Relaxed structures: YVO4

In YVO4, every V atom was replaced by Nb, Sb or Bi. Each began in the structure of YVO4, and the atoms and the lattice relaxed within its symmetry.

YVO4 (I41/amd), relaxed in r2SCAN (VASP):
{"group": "I4_1/amd", "origin": 2, "cell": {"a": 7.13, "c": 6.296}, "sites": [["O", "16h", 0, 0.0655, 0.7012], ["V", "4a", 0, 0.25, 0.875], ["Y", "4b", 0, 0.25, 0.375]]}

YVO4 (I41/amd), relaxed in LDA+U (SIESTA):
{"group": "I4_1/amd", "origin": 2, "cell": {"a": 7.047, "c": 6.231}, "sites": [["O", "16h", 0, 0.0644, 0.698], ["V", "4a", 0, 0.25, 0.875], ["Y", "4b", 0, 0.25, 0.375]]}

YNbO4 (I41/amd), relaxed in r2SCAN (VASP):
{"group": "I4_1/amd", "origin": 2, "cell": {"a": 7.244, "c": 6.664}, "sites": [["Nb", "4a", 0, 0.25, 0.875], ["O", "16h", 0, 0.058, 0.6934], ["Y", "4b", 0, 0.25, 0.375]]}

YSbO4 (I41/amd), relaxed in PBEsol (VASP):
{"group": "I4_1/amd", "origin": 2, "cell": {"a": 7.213, "c": 6.729}, "sites": [["O", "16h", 0, 0.0614, 0.6801], ["Sb", "4a", 0, 0.25, 0.875], ["Y", "4b", 0, 0.25, 0.375]]}

YBiO4 (I41/amd), relaxed in r2SCAN (VASP):
{"group": "I4_1/amd", "origin": 2, "cell": {"a": 7.312, "c": 6.996}, "sites": [["Bi", "4a", 0, 0.25, 0.875], ["O", "16h", 0, 0.0611, 0.6687], ["Y", "4b", 0, 0.25, 0.375]]}

YBiO4 (I41/amd), relaxed in PBEsol (VASP):
{"group": "I4_1/amd", "origin": 2, "cell": {"a": 7.294, "c": 6.951}, "sites": [["Bi", "4a", 0, 0.25, 0.875], ["O", "16h", 0, 0.0612, 0.6655], ["Y", "4b", 0, 0.25, 0.375]]}

YBiO4 (I41/amd), relaxed in LDA+U (SIESTA):
{"group": "I4_1/amd", "origin": 2, "cell": {"a": 7.239, "c": 6.957}, "sites": [["Bi", "4a", 0, 0.25, 0.875], ["O", "16h", 0, 0.0613, 0.6597], ["Y", "4b", 0, 0.25, 0.375]]}

YBiO4 (I41/amd), held on the lattice of YVO4, relaxed in r2SCAN (VASP):
{"group": "I4_1/amd", "origin": 2, "cell": {"a": 7.131, "c": 6.297}, "sites": [["Bi", "4a", 0, 0.25, 0.875], ["O", "16h", 0, 0.0521, 0.6688], ["Y", "4b", 0, 0.25, 0.375]]}

YBiO4 (I41/amd), held on the lattice of YVO4, relaxed in PBEsol (VASP):
{"group": "I4_1/amd", "origin": 2, "cell": {"a": 7.108, "c": 6.246}, "sites": [["Bi", "4a", 0, 0.25, 0.875], ["O", "16h", 0, 0.0516, 0.6662], ["Y", "4b", 0, 0.25, 0.375]]}
